Relaxed structures: MgSiO3

In MgSiO3, one Mg atom in 8 was replaced by Ca, Y or Zr. All runs used one cell of 40 atoms, in which the atoms and the lattice relaxed.

MgSiO3 (R-3), relaxed in MS-PBEl (VASP):
{"group": "R-3", "cell": {"a": 4.767, "c": 13.673}, "sites": [["Mg", "6c", 0, 0, 0.1398], ["O", "18f", 0.0114, 0.6301, 0.9265], ["Si", "6c", 0, 0, 0.3419]]}

Ca substituting for Mg in MgSiO3 (R-3), 1 in 8, relaxed in r2SCAN (our DFT code):
{"group": "R3", "cell": {"a": 9.525, "c": 13.738}, "sites": [["Ca", "3a", 0, 0, 0.1355], ["Mg", "3a", 0, 0, 0.8595], ["Mg", "9b", 0.1666, 0.3341, 0.472], ["Mg", "9b", 0.1681, 0.8303, 0.1937], ["O", "9b", 0.0033, 0.6931, 0.075], ["O", "9b", 0.0061, 0.2065, 0.0711], ["O", "9b", 0.016, 0.1584, 0.7383], ["O", "9b", 0.0223, 0.3511, 0.5902], ["O", "9b", 0.0253, 0.8527, 0.5932], ["O", "9b", 0.1501, 0.6725, 0.5952], ["O", "9b", 0.1628, 0.1483, 0.265], ["O", "9b", 0.17, 0.0233, 0.4081], ["Si", "3a", 0, 0, 0.3452], ["Si", "3a", 0, 0, 0.6583], ["Si", "9b", 0.0028, 0.4999, 0.3404], ["Si", "9b", 0.1667, 0.3352, 0.9916]]}

Ca substituting for Mg in MgSiO3 (R-3), 1 in 8, relaxed in PBEsol (our DFT code):
{"group": "R3", "cell": {"a": 9.553, "c": 13.756}, "sites": [["Ca", "3a", 0, 0, 0.1352], ["Mg", "3a", 0, 0, 0.8599], ["Mg", "9b", 0.1666, 0.3341, 0.4715], ["Mg", "9b", 0.1683, 0.8305, 0.1942], ["O", "9b", 0.0036, 0.6934, 0.0751], ["O", "9b", 0.0062, 0.2063, 0.0718], ["O", "9b", 0.0163, 0.1583, 0.7385], ["O", "9b", 0.023, 0.3516, 0.5902], ["O", "9b", 0.0257, 0.8529, 0.5929], ["O", "9b", 0.1499, 0.6727, 0.595], ["O", "9b", 0.1624, 0.1477, 0.2645], ["O", "9b", 0.1703, 0.0238, 0.4081], ["Si", "3a", 0, 0, 0.3447], ["Si", "3a", 0, 0, 0.6583], ["Si", "9b", 0.0026, 0.4997, 0.3403], ["Si", "9b", 0.1669, 0.3352, 0.9918]]}

Ca substituting for Mg in MgSiO3 (R-3), 1 in 8, relaxed in r2SCAN+D3(BJ)-ATM (our DFT code):
{"group": "R3", "cell": {"a": 9.507, "c": 13.693}, "sites": [["Ca", "3a", 0, 0, 0.1353], ["Mg", "3a", 0, 0, 0.8592], ["Mg", "9b", 0.1666, 0.3341, 0.4722], ["Mg", "9b", 0.1681, 0.8304, 0.1935], ["O", "9b", 0.0033, 0.693, 0.0752], ["O", "9b", 0.0061, 0.2066, 0.0714], ["O", "9b", 0.0158, 0.1583, 0.7384], ["O", "9b", 0.0223, 0.3511, 0.5901], ["O", "9b", 0.0252, 0.8526, 0.5931], ["O", "9b", 0.1502, 0.6725, 0.5951], ["O", "9b", 0.1628, 0.1484, 0.2648], ["O", "9b", 0.17, 0.0232, 0.4082], ["Si", "3a", 0, 0, 0.3451], ["Si", "3a", 0, 0, 0.6582], ["Si", "9b", 0.0029, 0.4999, 0.3405], ["Si", "9b", 0.1667, 0.3353, 0.9915]]}

Ca substituting for Mg in MgSiO3 (R-3), 1 in 8, relaxed in MS-PBEl (VASP):
{"group": "R3", "cell": {"a": 9.601, "c": 13.866}, "sites": [["Ca", "3a", 0, 0, 0.1361], ["Mg", "3a", 0, 0, 0.8602], ["Mg", "9b", 0.1665, 0.3343, 0.4712], ["Mg", "9b", 0.1685, 0.8299, 0.1943], ["O", "9b", 0.0033, 0.6934, 0.0748], ["O", "9b", 0.0062, 0.207, 0.0708], ["O", "9b", 0.0163, 0.1583, 0.7381], ["O", "9b", 0.0225, 0.3514, 0.5902], ["O", "9b", 0.0258, 0.8532, 0.5933], ["O", "9b", 0.1497, 0.6726, 0.5952], ["O", "9b", 0.1628, 0.1484, 0.2655], ["O", "9b", 0.1701, 0.0237, 0.4081], ["Si", "3a", 0, 0, 0.3453], ["Si", "3a", 0, 0, 0.6586], ["Si", "9b", 0.0028, 0.4997, 0.34], ["Si", "9b", 0.1669, 0.3352, 0.9919]]}

Y substituting for Mg in MgSiO3 (R-3), 1 in 8, spin-polarized, relaxed in r2SCAN (our DFT code):
{"group": "R3", "cell": {"a": 9.547, "c": 13.889}, "sites": [["Mg", "3a", 0, 0, 0.8596], ["Mg", "9b", 0.1675, 0.3356, 0.4712], ["Mg", "9b", 0.1689, 0.8287, 0.1944], ["O", "9b", 0.0028, 0.6935, 0.0741], ["O", "9b", 0.0054, 0.205, 0.0673], ["O", "9b", 0.0162, 0.1585, 0.7373], ["O", "9b", 0.0209, 0.351, 0.5892], ["O", "9b", 0.0259, 0.8537, 0.5934], ["O", "9b", 0.149, 0.6727, 0.5941], ["O", "9b", 0.1628, 0.1502, 0.2689], ["O", "9b", 0.1707, 0.0236, 0.4101], ["Si", "3a", 0, 0, 0.3503], ["Si", "3a", 0, 0, 0.6588], ["Si", "9b", 0.0035, 0.5006, 0.3387], ["Si", "9b", 0.1666, 0.3344, 0.9914], ["Y", "3a", 0, 0, 0.1408]]}

Y substituting for Mg in MgSiO3 (R-3), 1 in 8, spin-polarized, relaxed in PBEsol (our DFT code):
{"group": "R3", "cell": {"a": 9.607, "c": 13.894}, "sites": [["Mg", "3a", 0, 0, 0.8603], ["Mg", "9b", 0.1677, 0.8318, 0.4703], ["Mg", "9b", 0.1716, 0.8284, 0.1957], ["O", "9b", 0.004, 0.6943, 0.0741], ["O", "9b", 0.0055, 0.2044, 0.0701], ["O", "9b", 0.0169, 0.1587, 0.7378], ["O", "9b", 0.0227, 0.3522, 0.5905], ["O", "9b", 0.0272, 0.8547, 0.593], ["O", "9b", 0.1493, 0.6728, 0.5946], ["O", "9b", 0.1615, 0.1485, 0.2658], ["O", "9b", 0.1711, 0.0242, 0.4087], ["Si", "3a", 0, 0, 0.3488], ["Si", "3a", 0, 0, 0.659], ["Si", "9b", 0.0035, 0.5006, 0.339], ["Si", "9b", 0.1673, 0.3347, 0.9914], ["Y", "3a", 0, 0, 0.1387]]}

Y substituting for Mg in MgSiO3 (R-3), 1 in 8, spin-polarized, relaxed in r2SCAN+D3(BJ)-ATM (our DFT code):
{"group": "R3", "cell": {"a": 9.528, "c": 13.84}, "sites": [["Mg", "3a", 0, 0, 0.8593], ["Mg", "9b", 0.1675, 0.3355, 0.4715], ["Mg", "9b", 0.1689, 0.8288, 0.1941], ["O", "9b", 0.0027, 0.6934, 0.0743], ["O", "9b", 0.0055, 0.2054, 0.0676], ["O", "9b", 0.016, 0.1584, 0.7375], ["O", "9b", 0.0208, 0.351, 0.5891], ["O", "9b", 0.0259, 0.8536, 0.5932], ["O", "9b", 0.1493, 0.6727, 0.5941], ["O", "9b", 0.1627, 0.1504, 0.2687], ["O", "9b", 0.1707, 0.0236, 0.4102], ["Si", "3a", 0, 0, 0.3503], ["Si", "3a", 0, 0, 0.6586], ["Si", "9b", 0.0036, 0.5006, 0.3388], ["Si", "9b", 0.1666, 0.3344, 0.9914], ["Y", "3a", 0, 0, 0.1406]]}

Y substituting for Mg in MgSiO3 (R-3), 1 in 8, spin-polarized, relaxed in MS-PBEl (VASP):
{"group": "R3", "cell": {"a": 9.627, "c": 14.009}, "sites": [["Mg", "3a", 0, 0, 0.8605], ["Mg", "9b", 0.1678, 0.3358, 0.4703], ["Mg", "9b", 0.1698, 0.8285, 0.1955], ["O", "9b", 0.0033, 0.6937, 0.0737], ["O", "9b", 0.0053, 0.2036, 0.0676], ["O", "9b", 0.0168, 0.1588, 0.7374], ["O", "9b", 0.0216, 0.3514, 0.5899], ["O", "9b", 0.0264, 0.8542, 0.5936], ["O", "9b", 0.1485, 0.6726, 0.594], ["O", "9b", 0.1623, 0.1492, 0.2682], ["O", "9b", 0.1711, 0.024, 0.4096], ["Si", "3a", 0, 0, 0.3498], ["Si", "3a", 0, 0, 0.6592], ["Si", "9b", 0.0034, 0.5007, 0.3384], ["Si", "9b", 0.1668, 0.3344, 0.9917], ["Y", "3a", 0, 0, 0.1406]]}

Zr substituting for Mg in MgSiO3 (R-3), 1 in 8, spin-polarized, relaxed in r2SCAN (our DFT code):
{"group": "R3", "cell": {"a": 9.514, "c": 13.875}, "sites": [["Mg", "3a", 0, 0, 0.8593], ["Mg", "9b", 0.1671, 0.8307, 0.1937], ["Mg", "9b", 0.1676, 0.8321, 0.4719], ["O", "9b", 0.0033, 0.6921, 0.073], ["O", "9b", 0.0051, 0.1989, 0.0665], ["O", "9b", 0.0168, 0.1595, 0.7375], ["O", "9b", 0.0208, 0.351, 0.5901], ["O", "9b", 0.0249, 0.8528, 0.5932], ["O", "9b", 0.148, 0.6726, 0.5927], ["O", "9b", 0.1622, 0.1492, 0.2691], ["O", "9b", 0.172, 0.0241, 0.4106], ["Si", "3a", 0, 0, 0.3515], ["Si", "3a", 0, 0, 0.6582], ["Si", "9b", 0.0001, 0.4998, 0.6582], ["Si", "9b", 0.0027, 0.5009, 0.3386], ["Zr", "3a", 0, 0, 0.1456]]}

Zr substituting for Mg in MgSiO3 (R-3), 1 in 8, spin-polarized, relaxed in PBEsol (our DFT code):
{"group": "R3", "cell": {"a": 9.537, "c": 13.905}, "sites": [["Mg", "3a", 0, 0, 0.86], ["Mg", "9b", 0.167, 0.8307, 0.1943], ["Mg", "9b", 0.1675, 0.8317, 0.4714], ["O", "9b", 0.0038, 0.6921, 0.0726], ["O", "9b", 0.0047, 0.1961, 0.0665], ["O", "9b", 0.0175, 0.1598, 0.7377], ["O", "9b", 0.0212, 0.3512, 0.5904], ["O", "9b", 0.0252, 0.8531, 0.5929], ["O", "9b", 0.1472, 0.6726, 0.592], ["O", "9b", 0.1612, 0.1481, 0.2689], ["O", "9b", 0.1729, 0.0247, 0.411], ["Si", "3a", 0, 0, 0.3518], ["Si", "3a", 0, 0, 0.6583], ["Si", "9b", 0.0004, 0.5001, 0.6583], ["Si", "9b", 0.0024, 0.5011, 0.3384], ["Zr", "3a", 0, 0, 0.1471]]}

Zr substituting for Mg in MgSiO3 (R-3), 1 in 8, spin-polarized, relaxed in r2SCAN+D3(BJ)-ATM (our DFT code):
{"group": "R3", "cell": {"a": 9.495, "c": 13.829}, "sites": [["Mg", "3a", 0, 0, 0.859], ["Mg", "9b", 0.167, 0.8308, 0.1935], ["Mg", "9b", 0.1676, 0.8322, 0.4721], ["O", "9b", 0.0032, 0.692, 0.0732], ["O", "9b", 0.0051, 0.1992, 0.0667], ["O", "9b", 0.0167, 0.1595, 0.7376], ["O", "9b", 0.0207, 0.3509, 0.5899], ["O", "9b", 0.0249, 0.8527, 0.593], ["O", "9b", 0.1482, 0.6726, 0.5926], ["O", "9b", 0.1621, 0.1494, 0.269], ["O", "9b", 0.172, 0.024, 0.4107], ["Si", "3a", 0, 0, 0.3515], ["Si", "3a", 0, 0, 0.6581], ["Si", "9b", 0, 0.4998, 0.6581], ["Si", "9b", 0.0028, 0.501, 0.3387], ["Zr", "3a", 0, 0, 0.1454]]}

Zr substituting for Mg in MgSiO3 (R-3), 1 in 8, spin-polarized, relaxed in MS-PBEl (VASP):
{"group": "R3", "cell": {"a": 9.585, "c": 13.981}, "sites": [["Mg", "3a", 0, 0, 0.86], ["Mg", "9b", 0.1672, 0.8308, 0.1944], ["Mg", "9b", 0.1676, 0.8322, 0.4712], ["O", "9b", 0.0035, 0.6922, 0.0728], ["O", "9b", 0.005, 0.1986, 0.0666], ["O", "9b", 0.0173, 0.1596, 0.7374], ["O", "9b", 0.0213, 0.3513, 0.5904], ["O", "9b", 0.0251, 0.853, 0.5933], ["O", "9b", 0.1477, 0.6726, 0.5927], ["O", "9b", 0.1621, 0.1487, 0.2689], ["O", "9b", 0.1722, 0.0244, 0.4104], ["Si", "3a", 0, 0, 0.3509], ["Si", "3a", 0, 0, 0.6585], ["Si", "9b", 0.0001, 0.4998, 0.6585], ["Si", "9b", 0.0026, 0.501, 0.3384], ["Zr", "3a", 0, 0, 0.1452]]}
